Relaxed structures: WMoS3Se

One point defect at a time was put into WMoS3Se: W-on-S antisite (site 2 of 3); W-on-Mo antisite. The perfect cell has 24 atoms. Its lattice was held, and the atoms relaxed.

WMoS3Se (P3m1), relaxed in rev-vdW-DF2 (VASP):
{"group": "P3m1", "cell": {"a": 3.2, "c": 12.546}, "sites": [["Mo", "1c", "2/3", "1/3", 0.7576], ["S", "1a", 0, 0, 0.8807], ["S", "1c", "2/3", "1/3", 0.1223], ["S", "1c", "2/3", "1/3", 0.3721], ["Se", "1a", 0, 0, 0.62], ["W", "1a", 0, 0, 0.2473]]}

A neutral W-on-Mo antisite in WMoS3Se (P3m1), 24-atom cell, relaxed in rev-vdW-DF2 (VASP):
{"group": "P3m1", "cell": {"a": 6.4, "c": 12.546}, "sites": [["Mo", "3d", 0.3325, 0.1662, 0.7574], ["S", "1a", 0, 0, 0.8807], ["S", "1b", "1/3", "2/3", 0.1223], ["S", "1b", "1/3", "2/3", 0.3722], ["S", "3d", 0.0001, 0.5, 0.8809], ["S", "3d", 0.3333, 0.1667, 0.1223], ["S", "3d", 0.3333, 0.1667, 0.3722], ["Se", "1a", 0, 0, 0.6197], ["Se", "3d", 0.5002, 0.0003, 0.6199], ["W", "1a", 0, 0, 0.2473], ["W", "1b", "1/3", "2/3", 0.758], ["W", "3d", 0.5, 0, 0.2473]]}
